Relaxed structures: Cs2ZrSe3

In Cs2ZrSe3, one Zr atom in 4 was replaced by Nb or Hf. All runs used one cell of 24 atoms, in which the atoms and the lattice relaxed.

Cs2ZrSe3 (Cmcm), relaxed in HSE06:
{"group": "Cmcm", "cell": {"a": 13.368, "b": 9.564, "c": 7.177}, "sites": [["Cs", "8g", 0.1561, 0.1619, 0.25], ["Se", "4c", 0, 0.1593, 0.75], ["Se", "8e", 0.1346, 0.5, 0], ["Zr", "4c", 0, 0.4182, 0.75]]}

Cs2ZrSe3 (Cmcm), relaxed in PBEsol:
{"group": "Cmcm", "cell": {"a": 13.062, "b": 9.425, "c": 7.055}, "sites": [["Cs", "8g", 0.1548, 0.1635, 0.25], ["Se", "4c", 0, 0.1553, 0.75], ["Se", "8e", 0.1382, 0.5, 0], ["Zr", "4c", 0, 0.4178, 0.75]]}

Cs2ZrSe3 (Cmcm), relaxed in r2SCAN:
{"group": "Cmcm", "cell": {"a": 13.239, "b": 9.595, "c": 7.181}, "sites": [["Cs", "8g", 0.1551, 0.1627, 0.25], ["Se", "4c", 0, 0.1592, 0.75], ["Se", "8e", 0.1362, 0.5, 0], ["Zr", "4c", 0, 0.4183, 0.75]]}

Cs2ZrSe3 (Cmcm), relaxed in r2SCAN+D3(BJ):
{"group": "Cmcm", "cell": {"a": 13.068, "b": 9.538, "c": 7.135}, "sites": [["Cs", "8g", 0.1542, 0.1634, 0.25], ["Se", "4c", 0, 0.1577, 0.75], ["Se", "8e", 0.1381, 0.5, 0], ["Zr", "4c", 0, 0.4179, 0.75]]}

Nb substituting for Zr in Cs2ZrSe3 (Cmcm), 1 in 4, spin-polarized, relaxed in HSE06:
{"group": "Imm2", "cell": {"a": 13.323, "b": 14.265, "c": 9.561}, "sites": [["Cs", "4c", 0.1563, 0, 0.1642], ["Cs", "4c", 0.1563, 0.5, 0.1623], ["Cs", "8e", 0.1572, 0.2526, 0.837], ["Nb", "2a", 0, 0, 0.5858], ["Se", "2a", 0, 0, 0.8346], ["Se", "2b", 0, 0.5, 0.8398], ["Se", "4d", 0, 0.2441, 0.1587], ["Se", "8e", 0.1331, 0.1214, 0.5022], ["Se", "8e", 0.135, 0.3742, 0.4989], ["Zr", "2b", 0, 0.5, 0.5804], ["Zr", "4d", 0, 0.2468, 0.4184]]}

Nb substituting for Zr in Cs2ZrSe3 (Cmcm), 1 in 4, spin-polarized, relaxed in PBEsol:
{"group": "Imm2", "cell": {"a": 13.037, "b": 13.958, "c": 9.42}, "sites": [["Cs", "4c", 0.1535, 0.5, 0.1653], ["Cs", "4c", 0.1552, 0, 0.1628], ["Cs", "8e", 0.1559, 0.2527, 0.8361], ["Nb", "2a", 0, 0, 0.5827], ["Se", "2a", 0, 0, 0.8351], ["Se", "2b", 0, 0.5, 0.8451], ["Se", "4d", 0, 0.2425, 0.1553], ["Se", "8e", 0.1378, 0.1203, 0.5019], ["Se", "8e", 0.1384, 0.3735, 0.4997], ["Zr", "2b", 0, 0.5, 0.5818], ["Zr", "4d", 0, 0.2452, 0.4189]]}

Nb substituting for Zr in Cs2ZrSe3 (Cmcm), 1 in 4, spin-polarized, relaxed in r2SCAN:
{"group": "Imm2", "cell": {"a": 13.202, "b": 14.256, "c": 9.589}, "sites": [["Cs", "4c", 0.1548, 0, 0.1634], ["Cs", "4c", 0.1553, 0.5, 0.1638], ["Cs", "8e", 0.1561, 0.2475, 0.8365], ["Nb", "2b", 0, 0.5, 0.5849], ["Se", "2a", 0, 0, 0.8406], ["Se", "2b", 0, 0.5, 0.8342], ["Se", "4d", 0, 0.2553, 0.1586], ["Se", "8e", 0.135, 0.3787, 0.5018], ["Se", "8e", 0.1366, 0.126, 0.4994], ["Zr", "2a", 0, 0, 0.5809], ["Zr", "4d", 0, 0.2533, 0.4186]]}

Nb substituting for Zr in Cs2ZrSe3 (Cmcm), 1 in 4, spin-polarized, relaxed in r2SCAN+D3(BJ):
{"group": "Imm2", "cell": {"a": 13.034, "b": 14.163, "c": 9.532}, "sites": [["Cs", "4c", 0.1539, 0, 0.1643], ["Cs", "4c", 0.1543, 0.5, 0.1642], ["Cs", "8e", 0.1553, 0.2475, 0.8358], ["Nb", "2b", 0, 0.5, 0.5853], ["Se", "2a", 0, 0, 0.8419], ["Se", "2b", 0, 0.5, 0.8358], ["Se", "4d", 0, 0.2556, 0.1571], ["Se", "8e", 0.1369, 0.3788, 0.5019], ["Se", "8e", 0.1384, 0.126, 0.4992], ["Zr", "2a", 0, 0, 0.5811], ["Zr", "4d", 0, 0.2534, 0.4184]]}

Hf substituting for Zr in Cs2ZrSe3 (Cmcm), 1 in 4, relaxed in HSE06:
{"group": "Imm2", "cell": {"a": 13.365, "b": 14.34, "c": 9.563}, "sites": [["Cs", "4c", 0.1556, 0.5, 0.1612], ["Cs", "4c", 0.1563, 0, 0.1622], ["Cs", "8e", 0.156, 0.2502, 0.8381], ["Hf", "2b", 0, 0.5, 0.5806], ["Se", "2a", 0, 0, 0.8408], ["Se", "2b", 0, 0.5, 0.8389], ["Se", "4d", 0, 0.2499, 0.1594], ["Se", "8e", 0.1342, 0.3755, 0.5005], ["Se", "8e", 0.1347, 0.1251, 0.5003], ["Zr", "2a", 0, 0, 0.582], ["Zr", "4d", 0, 0.2499, 0.4184]]}

Hf substituting for Zr in Cs2ZrSe3 (Cmcm), 1 in 4, relaxed in PBEsol:
{"group": "Imm2", "cell": {"a": 13.055, "b": 14.095, "c": 9.421}, "sites": [["Cs", "4c", 0.1542, 0.5, 0.1628], ["Cs", "4c", 0.1549, 0, 0.1638], ["Cs", "8e", 0.1548, 0.2501, 0.8366], ["Hf", "2b", 0, 0.5, 0.5809], ["Se", "2a", 0, 0, 0.8449], ["Se", "2b", 0, 0.5, 0.8422], ["Se", "4d", 0, 0.2499, 0.1553], ["Se", "8e", 0.1377, 0.3756, 0.5007], ["Se", "8e", 0.1384, 0.1251, 0.5003], ["Zr", "2a", 0, 0, 0.5823], ["Zr", "4d", 0, 0.2499, 0.418]]}

Hf substituting for Zr in Cs2ZrSe3 (Cmcm), 1 in 4, relaxed in r2SCAN:
{"group": "Imm2", "cell": {"a": 13.232, "b": 14.339, "c": 9.589}, "sites": [["Cs", "4c", 0.1544, 0, 0.1619], ["Cs", "4c", 0.1552, 0.5, 0.163], ["Cs", "8e", 0.155, 0.2498, 0.8374], ["Hf", "2a", 0, 0, 0.5803], ["Se", "2a", 0, 0, 0.8379], ["Se", "2b", 0, 0.5, 0.8411], ["Se", "4d", 0, 0.2497, 0.1592], ["Se", "8e", 0.1356, 0.1242, 0.5007], ["Se", "8e", 0.1364, 0.3748, 0.5003], ["Zr", "2b", 0, 0.5, 0.5819], ["Zr", "4d", 0, 0.2499, 0.4185]]}

Hf substituting for Zr in Cs2ZrSe3 (Cmcm), 1 in 4, relaxed in r2SCAN+D3(BJ):
{"group": "Imm2", "cell": {"a": 13.063, "b": 14.247, "c": 9.535}, "sites": [["Cs", "4c", 0.1536, 0.5, 0.1625], ["Cs", "4c", 0.1544, 0, 0.164], ["Cs", "8e", 0.1542, 0.2499, 0.8365], ["Hf", "2b", 0, 0.5, 0.5806], ["Se", "2a", 0, 0, 0.8426], ["Se", "2b", 0, 0.5, 0.8393], ["Se", "4d", 0, 0.2498, 0.1577], ["Se", "8e", 0.1374, 0.3758, 0.5007], ["Se", "8e", 0.1382, 0.1252, 0.5004], ["Zr", "2a", 0, 0, 0.5824], ["Zr", "4d", 0, 0.25, 0.4181]]}
